Crystal record: CrMo5Ge2 (P-4m2)

CrMo5Ge2 was derived from Cr3Ge (Pm-3n) by replacing 83.3% of the Cr by Mo in an ordered pattern.

We optimised the atoms and lattice with plane-wave r2SCAN in VASP, keeping the symmetry. For comparison we relaxed it with PBEsol (VASP) and the machine-learned potential SevenNet-l3i5.

Computing times, on virtual CPUs of a shared Intel Xeon server
Method | k-points | One run
r2SCAN (VASP) | 9×9×9 | not given
r2SCAN (GPAW) | 9×9×9 | 2.7 min on 8 CPUs
PBEsol (VASP) | 9×9×9 | not given
OFR2 (VASP) | 9×9×9 | not given
TPSS (VASP) | 9×9×9 | not given
SevenNet-l3i5 | n/a | under 1 s on 1 CPU
One run is the wall time to compute the 8-atom cell from scratch, at fixed geometry with those k-points, plus any analysis of its bands, orbitals and charges, which differs between methods.

The properties listed below are for a state with no moment on Cr. The density of states is a broadened average over interpolated bands, and can be 20% or more from the value at the Fermi level itself.

data_CrMo5Ge2
_symmetry_space_group_name_H-M 'P-4m2'
_symmetry_Int_Tables_number 115
_cell_length_a 4.911
_cell_length_b 4.911
_cell_length_c 4.835
_cell_angle_alpha 90
_cell_angle_beta 90
_cell_angle_gamma 90
loop_
_atom_site_label
_atom_site_fract_x
_atom_site_fract_y
_atom_site_fract_z
Cr1 0 0 0
Mo1 0 0 0.5
Mo2 0.5 0.2487 0.2516
Ge1 0 0.5 0.2424

Method | Formation energy (eV/atom) | Volume per atom (Å³) | Bulk modulus (GPa) | Density of states within 0.4 eV of E_F (states/eV per atom)
r2SCAN | −0.083 | 14.57 | n/a | 0.55
PBEsol | −0.167 | 14.33 | n/a | 0.56
SevenNet-l3i5 | −0.153 | 14.84 | 208 | n/a

It has no band gap in r2SCAN, and the states at the Fermi level are mainly Mo d and Cr d.

At 0 K, SevenNet-l3i5 finds it unstable, with imaginary vibration in a supercell of 64 atoms (down to 131i cm⁻¹). Its r2SCAN energy of mixing from Cr3Ge and Mo3Ge in the Pm-3n structure is +33 meV/atom.